Relaxed structures: Zn3Ga2Si3N8

One point defect at a time was put into Zn3Ga2Si3N8: N vacancy (next to 1 Ga, 1 Si and 2 Zn); N vacancy (next to 1 Ga and 3 Si); Zn-on-Ga antisite (next to 2 N). The perfect cell has 32 atoms. Its lattice was held, and the atoms relaxed.

Zn3Ga2Si3N8 (Cmm2), relaxed in r2SCAN+D4:
{"group": "Cmm2", "cell": {"a": 6.173, "b": 6.194, "c": 8.888}, "sites": [["Ga", "2a", 0, 0, 0.0026], ["Ga", "2a", 0, 0, 0.4967], ["N", "4d", 0.2329, 0.5, 0.8632], ["N", "4d", 0.244, 0, 0.3826], ["N", "4e", 0, 0.2378, 0.6621], ["N", "4e", 0, 0.2693, 0.0926], ["Si", "2b", 0, 0.5, 0.9938], ["Si", "4c", 0.25, 0.25, 0.7529], ["Zn", "2b", 0, 0.5, 0.4973], ["Zn", "4c", 0.25, 0.25, 0.2515]]}

A neutral N vacancy (next to 1 Ga, 1 Si and 2 Zn) in Zn3Ga2Si3N8 (Cmm2), 32-atom cell, spin-polarized, relaxed in r2SCAN:
31
Lattice="6.1903 0 0 0 6.2083 0 3.0951 3.1041 8.9311" pbc="T T T"
Ga 6.19 6.028 0.308
N 3.095 1.412 0.812
N 6.19 1.7 0.827
N 3.095 4.753 0.818
Zn 1.528 1.587 2.207
Zn 4.663 1.587 2.207
Zn 1.641 4.736 2.292
Zn 4.549 4.736 2.292
N 1.582 3.146 3.376
N 4.608 3.146 3.376
N 1.512 6.27 3.434
N 4.678 6.27 3.434
Ga 3.095 3.105 4.417
Zn 6.19 3.106 4.426
Zn 3.095 6.226 4.481
Ga 6.19 6.206 4.46
N 3.095 4.562 5.896
N 6.19 4.7 5.905
N 6.19 7.684 5.883
N 3.095 7.836 5.884
Si 4.637 4.614 6.731
Si 7.744 4.614 6.731
Si 4.642 7.759 6.715
Si 7.738 7.759 6.715
N 4.753 3.069 7.709
N 7.628 3.069 7.709
N 4.553 6.191 7.667
N 7.828 6.191 7.667
Si 6.19 3.096 8.842
Si 3.095 6.228 8.854
Ga 6.19 6.176 8.917

A neutral N vacancy (next to 1 Ga, 1 Si and 2 Zn) in Zn3Ga2Si3N8 (Cmm2), 32-atom cell, spin-polarized, relaxed in PBEsol:
31
Lattice="6.1968 0 0 0 6.2153 0 3.0984 3.1076 8.8874" pbc="T T T"
Ga 6.197 6.03 0.309
N 3.098 1.42 0.822
N 6.197 1.692 0.835
N 3.098 4.757 0.827
Zn 1.529 1.587 2.194
Zn 4.668 1.587 2.194
Zn 1.64 4.732 2.277
Zn 4.556 4.732 2.277
N 1.574 3.146 3.357
N 4.623 3.146 3.357
N 1.518 6.273 3.405
N 4.679 6.273 3.405
Ga 3.098 3.109 4.389
Zn 6.197 3.109 4.42
Ga 6.197 6.21 4.432
Zn 3.098 6.227 4.458
N 6.197 7.695 5.843
N 3.098 7.844 5.84
N 3.098 4.573 5.854
N 6.197 4.709 5.872
Si 4.639 4.624 6.699
Si 7.754 4.624 6.699
Si 4.646 7.769 6.679
Si 7.748 7.769 6.679
N 4.554 6.204 7.636
N 7.839 6.204 7.636
N 4.755 3.075 7.674
N 7.639 3.075 7.674
Si 6.197 3.102 8.804
Si 3.098 6.246 8.836
Ga 6.197 6.186 8.872

A neutral N vacancy (next to 1 Ga, 1 Si and 2 Zn) in Zn3Ga2Si3N8 (Cmm2), 32-atom cell, spin-polarized, relaxed in r2SCAN+D4:
31
Lattice="6.1735 0 0 0 6.1939 0 3.0867 3.097 8.8883" pbc="T T T"
Ga 6.173 6.012 0.309
N 3.087 1.41 0.812
N 6.173 1.693 0.824
N 3.087 4.741 0.818
Zn 1.524 1.583 2.197
Zn 4.65 1.583 2.197
Zn 1.626 4.725 2.272
Zn 4.548 4.725 2.272
N 1.575 3.142 3.357
N 4.599 3.142 3.357
N 1.508 6.254 3.415
N 4.665 6.254 3.415
Ga 3.087 3.1 4.392
Zn 6.173 3.097 4.41
Ga 6.173 6.19 4.44
Zn 3.087 6.208 4.459
N 3.087 4.552 5.864
N 6.173 4.689 5.878
N 6.173 7.668 5.853
N 3.087 7.819 5.85
Si 4.623 4.604 6.7
Si 7.724 4.604 6.7
Si 4.629 7.741 6.682
Si 7.718 7.741 6.682
N 4.54 6.179 7.632
N 7.807 6.179 7.632
N 4.736 3.062 7.676
N 7.611 3.062 7.676
Si 6.173 3.088 8.803
Si 3.087 6.215 8.817
Ga 6.173 6.163 8.875

A neutral N vacancy (next to 1 Ga and 3 Si) in Zn3Ga2Si3N8 (Cmm2), 32-atom cell, spin-polarized, relaxed in r2SCAN:
31
Lattice="6.1903 0 0 0 6.2083 0 3.0951 3.1041 8.9311" pbc="T T T"
Si 2.793 6.208 0.11
N 6.173 1.627 0.779
N 6.173 4.581 0.779
N 3.09 1.448 0.852
N 3.09 4.761 0.852
Zn 1.448 1.549 2.255
Zn 4.677 1.55 2.257
Zn 1.448 4.659 2.255
Zn 4.677 4.659 2.257
N 1.583 3.104 3.4
N 4.632 3.104 3.416
N 1.55 6.208 3.414
N 4.747 6.208 3.419
Ga 3.107 3.104 4.419
Zn 3.146 6.208 4.418
Zn 6.209 3.104 4.479
Ga 6.246 6.208 4.463
N 3.156 4.605 5.87
N 6.258 4.718 5.94
N 6.258 7.699 5.94
N 3.156 7.811 5.87
Si 4.688 4.659 6.715
Si 4.688 7.757 6.715
Si 7.824 4.673 6.79
Si 7.824 7.744 6.79
N 4.742 3.104 7.695
N 4.568 6.208 7.714
N 7.875 6.208 7.731
Ga 8.894 3.104 8.726
Si 3.098 6.208 8.88
Ga 6.212 6.208 8.919

A neutral N vacancy (next to 1 Ga and 3 Si) in Zn3Ga2Si3N8 (Cmm2), 32-atom cell, spin-polarized, relaxed in PBEsol:
31
Lattice="6.1968 0 0 0 6.2153 0 3.0984 3.1076 8.8874" pbc="T T T"
Si 2.884 6.215 0.063
N 6.185 1.63 0.794
N 6.185 4.585 0.794
N 3.095 1.451 0.864
N 3.095 4.765 0.864
Zn 1.466 1.545 2.232
Zn 4.678 1.552 2.243
Zn 1.466 4.671 2.232
Zn 4.678 4.663 2.243
N 1.574 3.108 3.371
N 4.635 3.108 3.4
N 1.557 6.215 3.391
N 4.74 6.215 3.399
Ga 3.1 3.108 4.401
Zn 3.144 6.215 4.413
Ga 6.25 6.215 4.44
Zn 6.212 3.108 4.462
N 3.141 4.61 5.836
N 3.141 7.821 5.836
N 6.254 4.725 5.893
N 6.254 7.706 5.893
Si 4.682 4.665 6.674
Si 4.682 7.765 6.674
Si 7.812 4.663 6.774
Si 7.812 7.768 6.774
N 4.746 3.108 7.657
N 4.566 6.215 7.676
N 7.873 6.215 7.698
Ga 8.959 3.108 8.706
Si 3.099 6.215 8.838
Ga 6.217 6.215 8.882

A neutral N vacancy (next to 1 Ga and 3 Si) in Zn3Ga2Si3N8 (Cmm2), 32-atom cell, spin-polarized, relaxed in r2SCAN+D4:
31
Lattice="6.1735 0 0 0 6.1939 0 3.0867 3.097 8.8883" pbc="T T T"
Si 2.79 6.194 0.108
N 6.158 1.621 0.777
N 6.158 4.573 0.777
N 3.085 1.445 0.85
N 3.085 4.749 0.85
Zn 1.446 1.544 2.241
Zn 4.665 1.545 2.246
Zn 1.446 4.65 2.241
Zn 4.665 4.649 2.246
N 1.577 3.097 3.38
N 4.62 3.097 3.399
N 1.548 6.194 3.396
N 4.734 6.194 3.405
Ga 3.097 3.097 4.397
Zn 3.138 6.194 4.401
Ga 6.231 6.194 4.444
Zn 6.192 3.097 4.459
N 3.144 4.593 5.84
N 3.144 7.795 5.84
N 6.24 4.705 5.909
N 6.24 7.682 5.909
Si 4.673 4.648 6.682
Si 4.673 7.74 6.682
Si 7.8 4.66 6.76
Si 7.8 7.728 6.76
N 4.726 3.097 7.659
N 4.555 6.194 7.677
N 7.852 6.194 7.695
Ga 8.869 3.097 8.683
Si 3.091 6.194 8.839
Ga 6.197 6.194 8.877

A neutral Zn-on-Ga antisite (next to 2 N) in Zn3Ga2Si3N8 (Cmm2), 32-atom cell, spin-polarized, relaxed in r2SCAN:
32
Lattice="6.1903 0 0 0 6.2083 0 3.0951 3.1041 8.9311" pbc="T T T"
Ga 3.095 3.104 0.028
N 3.095 1.425 0.832
N 6.19 1.665 0.81
N 6.19 4.543 0.81
N 3.095 4.783 0.832
Zn 1.547 1.548 2.225
Zn 4.644 1.548 2.225
Zn 1.547 4.661 2.225
Zn 4.644 4.661 2.225
N 1.563 3.104 3.366
N 4.627 3.104 3.366
N 1.514 6.208 3.422
N 4.676 6.208 3.422
Zn 6.19 3.104 4.436
Zn 3.095 3.104 4.484
Zn 3.095 6.208 4.48
Ga 6.19 6.208 4.457
N 6.19 4.73 5.906
N 6.19 7.686 5.906
N 3.095 4.622 5.962
N 3.095 7.795 5.962
Si 4.638 4.66 6.73
Si 7.742 4.66 6.73
Si 4.638 7.757 6.73
Si 7.742 7.757 6.73
N 4.757 3.104 7.708
N 7.623 3.104 7.708
N 4.558 6.208 7.728
N 7.822 6.208 7.728
Ga 3.095 3.104 8.922
Si 6.19 3.104 8.871
Si 3.095 6.208 8.866

A neutral Zn-on-Ga antisite (next to 2 N) in Zn3Ga2Si3N8 (Cmm2), 32-atom cell, spin-polarized, relaxed in PBEsol:
32
Lattice="6.1968 0 0 0 6.2153 0 3.0984 3.1076 8.8874" pbc="T T T"
Ga 3.098 3.108 0.029
N 3.098 1.431 0.842
N 6.197 1.664 0.82
N 6.197 4.551 0.82
N 3.098 4.784 0.842
Zn 1.548 1.552 2.215
Zn 4.649 1.552 2.215
Zn 1.548 4.664 2.215
Zn 4.649 4.664 2.215
N 1.563 3.108 3.352
N 4.633 3.108 3.352
N 1.524 6.215 3.399
N 4.673 6.215 3.399
Zn 6.197 3.108 4.421
Ga 6.197 6.215 4.426
Zn 3.098 3.108 4.464
Zn 3.098 6.215 4.464
N 3.098 4.628 5.919
N 6.197 4.734 5.865
N 6.197 7.697 5.865
N 3.098 7.803 5.919
Si 4.644 4.665 6.692
Si 7.75 4.665 6.692
Si 4.644 7.766 6.692
Si 7.75 7.766 6.692
N 4.761 3.108 7.67
N 7.632 3.108 7.67
N 4.564 6.215 7.689
N 7.83 6.215 7.689
Si 6.197 3.108 8.833
Si 3.098 6.215 8.827
Ga 3.098 3.108 8.88

A neutral Zn-on-Ga antisite (next to 2 N) in Zn3Ga2Si3N8 (Cmm2), 32-atom cell, spin-polarized, relaxed in r2SCAN+D4:
32
Lattice="6.1735 0 0 0 6.1939 0 3.0867 3.097 8.8883" pbc="T T T"
Ga 3.087 3.097 0.029
N 3.087 1.423 0.831
N 6.173 1.66 0.809
N 6.173 4.533 0.809
N 3.087 4.771 0.831
Zn 1.543 1.544 2.215
Zn 4.631 1.544 2.215
Zn 1.543 4.65 2.215
Zn 4.631 4.65 2.215
N 1.558 3.097 3.35
N 4.615 3.097 3.35
N 1.511 6.194 3.404
N 4.662 6.194 3.404
Zn 6.173 3.097 4.418
Ga 6.173 6.194 4.435
Zn 3.087 3.097 4.463
Zn 3.087 6.194 4.461
N 3.087 4.612 5.929
N 6.173 4.719 5.874
N 6.173 7.669 5.874
N 3.087 7.776 5.929
Si 4.626 4.649 6.696
Si 7.721 4.649 6.696
Si 4.626 7.739 6.696
Si 7.721 7.739 6.696
N 4.744 3.097 7.67
N 7.603 3.097 7.67
N 4.547 6.194 7.691
N 7.8 6.194 7.691
Si 6.173 3.097 8.83
Si 3.087 6.194 8.825
Ga 3.087 3.097 8.88
